Relaxed structures: W3MoCrN5

A uniaxial stress strained W3MoCrN5 along [0001]. Positive strain is tensile. The atoms and the rest of the lattice relaxed, so that the only stress is the imposed one.

W3MoCrN5 (P3m1), -1% uniaxial strain along [0001], spin-polarized, relaxed in PBEsol (VASP):
{"group": "P3m1", "cell": {"a": 2.831, "c": 13.878}, "sites": [["Cr", "1a", 0, 0, 0.8983], ["Mo", "1a", 0, 0, 0.7089], ["N", "1c", "2/3", "1/3", 0.1925], ["N", "1c", "2/3", "1/3", 0.4013], ["N", "1c", "2/3", "1/3", 0.6051], ["N", "1c", "2/3", "1/3", 0.8085], ["N", "1c", "2/3", "1/3", 0.9929], ["W", "1a", 0, 0, 0.0909], ["W", "1a", 0, 0, 0.2976], ["W", "1a", 0, 0, 0.504]]}

W3MoCrN5 (P3m1), -0.5% uniaxial strain along [0001], spin-polarized, relaxed in PBEsol (VASP):
{"group": "P3m1", "cell": {"a": 2.827, "c": 13.948}, "sites": [["Cr", "1a", 0, 0, 0.8982], ["Mo", "1a", 0, 0, 0.709], ["N", "1c", "2/3", "1/3", 0.1923], ["N", "1c", "2/3", "1/3", 0.4014], ["N", "1c", "2/3", "1/3", 0.6051], ["N", "1c", "2/3", "1/3", 0.8086], ["N", "1c", "2/3", "1/3", 0.9929], ["W", "1a", 0, 0, 0.0908], ["W", "1a", 0, 0, 0.2976], ["W", "1a", 0, 0, 0.5041]]}

W3MoCrN5 (P3m1), +0.5% uniaxial strain along [0001], spin-polarized, relaxed in PBEsol (VASP):
{"group": "P3m1", "cell": {"a": 2.819, "c": 14.089}, "sites": [["Cr", "1a", 0, 0, 0.8983], ["Mo", "1a", 0, 0, 0.7092], ["N", "1c", "2/3", "1/3", 0.1921], ["N", "1c", "2/3", "1/3", 0.4015], ["N", "1c", "2/3", "1/3", 0.6049], ["N", "1c", "2/3", "1/3", 0.8088], ["N", "1c", "2/3", "1/3", 0.9929], ["W", "1a", 0, 0, 0.0907], ["W", "1a", 0, 0, 0.2975], ["W", "1a", 0, 0, 0.5042]]}

W3MoCrN5 (P3m1), +1% uniaxial strain along [0001], spin-polarized, relaxed in PBEsol (VASP):
{"group": "P3m1", "cell": {"a": 2.816, "c": 14.159}, "sites": [["Cr", "1a", 0, 0, 0.8982], ["Mo", "1a", 0, 0, 0.7092], ["N", "1c", "2/3", "1/3", 0.192], ["N", "1c", "2/3", "1/3", 0.4016], ["N", "1c", "2/3", "1/3", 0.6048], ["N", "1c", "2/3", "1/3", 0.8088], ["N", "1c", "2/3", "1/3", 0.993], ["W", "1a", 0, 0, 0.0907], ["W", "1a", 0, 0, 0.2975], ["W", "1a", 0, 0, 0.5043]]}

W3MoCrN5 (P3m1), +1% uniaxial strain along [0001], other dimensions held, spin-polarized, relaxed in PBEsol (VASP):
{"group": "P3m1", "cell": {"a": 2.823, "c": 14.159}, "sites": [["Cr", "1a", 0, 0, 0.8981], ["Mo", "1a", 0, 0, 0.7091], ["N", "1c", "2/3", "1/3", 0.192], ["N", "1c", "2/3", "1/3", 0.4016], ["N", "1c", "2/3", "1/3", 0.6047], ["N", "1c", "2/3", "1/3", 0.8086], ["N", "1c", "2/3", "1/3", 0.9933], ["W", "1a", 0, 0, 0.0908], ["W", "1a", 0, 0, 0.2975], ["W", "1a", 0, 0, 0.5042]]}
